Relaxed structures: GeSiCSn

Biaxial strain was applied to GeSiCSn in the (10-10) plane. Positive strain is tensile. Indices refer to the conventional cell of the ordered crystal (R3m). The atoms and the rest of the lattice relaxed, so that the only stress is the imposed one.

GeSiCSn (R3m), relaxed in PBE (VASP):
{"group": "R3m", "cell": {"a": 3.714, "c": 38.092}, "sites": [["C", "3a", 0, 0, 0.0636], ["C", "3a", 0, 0, 0.5604], ["Ge", "3a", 0, 0, 0.3025], ["Ge", "3a", 0, 0, 0.8192], ["Si", "3a", 0, 0, 0.2391], ["Si", "3a", 0, 0, 0.51], ["Sn", "3a", 0, 0, 0.0059], ["Sn", "3a", 0, 0, 0.7493]]}

GeSiCSn (R3m), -2.4% biaxial strain in the (10-10) plane, relaxed in PBE (VASP):
{"group": "Cm", "cell": {"a": 6.589, "b": 3.625, "c": 12.568, "beta": 99.52}, "sites": [["C", "2a", 0.4341, 0, 0.3175], ["C", "2a", 0.437, 0.5, 0.8087], ["Ge", "2a", 0.1837, 0, 0.542], ["Ge", "2a", 0.2025, 0.5, 0.0919], ["Si", "2a", 0.2633, 0.5, 0.283], ["Si", "2a", 0.4884, 0, 0.4706], ["Sn", "2a", 0.2487, 0, 0.7525], ["Sn", "2a", 0.4923, 0.5, 0.9838]]}

GeSiCSn (R3m), -1.2% biaxial strain in the (10-10) plane, relaxed in PBE (VASP):
{"group": "Cm", "cell": {"a": 6.506, "b": 3.669, "c": 12.724, "beta": 99.55}, "sites": [["C", "2a", 0.4365, 0.5, 0.8091], ["C", "2a", 0.4371, 0, 0.3181], ["Ge", "2a", 0.1821, 0, 0.5422], ["Ge", "2a", 0.2006, 0.5, 0.0922], ["Si", "2a", 0.2616, 0.5, 0.2828], ["Si", "2a", 0.4891, 0, 0.4702], ["Sn", "2a", 0.2495, 0, 0.7522], ["Sn", "2a", 0.4935, 0.5, 0.9831]]}

GeSiCSn (R3m), +1.2% biaxial strain in the (10-10) plane, relaxed in PBE (VASP):
{"group": "Cm", "cell": {"a": 6.377, "b": 3.758, "c": 13.034, "beta": 99.57}, "sites": [["C", "2a", 0.4361, 0.5, 0.8096], ["C", "2a", 0.4416, 0, 0.3197], ["Ge", "2a", 0.1794, 0, 0.5424], ["Ge", "2a", 0.1953, 0.5, 0.0924], ["Si", "2a", 0.2605, 0.5, 0.2825], ["Si", "2a", 0.4907, 0, 0.4696], ["Sn", "2a", 0.2515, 0, 0.752], ["Sn", "2a", 0.4949, 0.5, 0.9818]]}

GeSiCSn (R3m), +2.4% biaxial strain in the (10-10) plane, relaxed in PBE (VASP):
{"group": "Cm", "cell": {"a": 6.318, "b": 3.803, "c": 13.186, "beta": 99.53}, "sites": [["C", "2a", 0.0563, 0.5, 0.6795], ["C", "2a", 0.0645, 0, 0.1902], ["Ge", "2a", 0.3077, 0, 0.9075], ["Ge", "2a", 0.3217, 0.5, 0.4575], ["Si", "2a", 0.0081, 0.5, 0.5308], ["Si", "2a", 0.2393, 0, 0.7175], ["Sn", "2a", 0.0047, 0, 0.019], ["Sn", "2a", 0.2477, 0.5, 0.2479]]}

GeSiCSn (R3m), +2.4% biaxial strain in the (10-10) plane, other dimensions held, relaxed in PBE (VASP):
{"group": "Cm", "cell": {"a": 6.432, "b": 3.803, "c": 13.18, "beta": 99.36}, "sites": [["C", "2a", 0.0566, 0.5, 0.6795], ["C", "2a", 0.0636, 0, 0.1897], ["Ge", "2a", 0.3069, 0, 0.9087], ["Ge", "2a", 0.3207, 0.5, 0.4582], ["Si", "2a", 0.0087, 0.5, 0.5305], ["Si", "2a", 0.2399, 0, 0.7181], ["Sn", "2a", 0.0055, 0, 0.018], ["Sn", "2a", 0.248, 0.5, 0.2473]]}
